Computed properties of Bi2SiWO8 (Pm)

Bi2SiWO8 was derived from Sb2SiWO8 (Pm; itself made from SbAsO4 by substitution) by replacing Sb by Bi.

Structure relaxed by rev-vdW-DF2 in the program VASP. Also run on that structure: the hybrid PBE0@PBE (GPAW) and r2SCAN (GPAW).

Computing times, on virtual CPUs of a shared server
Method | k-points | One run
rev-vdW-DF2 (VASP) | 5×4×5 | not given
r2SCAN (GPAW) | 5×4×5 | 13 min on 8 CPUs
PBE0@PBE (GPAW) | 3×2×3 | 5.2 min on 4 CPUs
One run is the wall time to compute the 12-atom cell from scratch, at fixed geometry with those k-points, plus any analysis of its bands, orbitals and charges, which differs between methods.

A machine-learned potential finds that this structure, once disturbed, distorts and gains at least 61 meV per atom. The PBE0@PBE k-mesh misses a band edge, which was reached by a step of 0.29 eV along the rev-vdW-DF2 bands. Spin-orbit coupling is left out of the properties listed below, though the crystal holds Bi and W.

Band gap (eV): rev-vdW-DF2 gives 1.67, PBE0@PBE gives 3.76, r2SCAN gives 1.93
Formation energy (eV/atom): rev-vdW-DF2 gives −1.973
Volume per atom (Å³): rev-vdW-DF2 gives 15.22

In rev-vdW-DF2 the gap is indirect; the valence edge is mainly O p; the conduction edge is mainly W d and Bi p.

The crystal is monoclinic (Pm). Its primitive cell in POSCAR format:
Bi2SiWO8
1.0
4.9126 0 -0.0966
0 7.1974 0
-0.5881 0 5.1763
O Si Bi W
8 1 2 1
Direct
0.8209 0.3164 0.2925
0.2067 0.8143 0.7171
0.2067 0.1857 0.7171
0.8209 0.6836 0.2925
0.725 0.5 0.7658
0.2421 0 0.1878
0.293 0.5 0.0979
0.6652 0 0.9447
0.3288 0 0.8912
0.1513 0.5 0.6319
0.8787 0 0.3601
0.6607 0.5 0.1014

Si has 4 O at 1.64 to 1.68 Å; W has 4 O at 1.77 to 1.82 Å.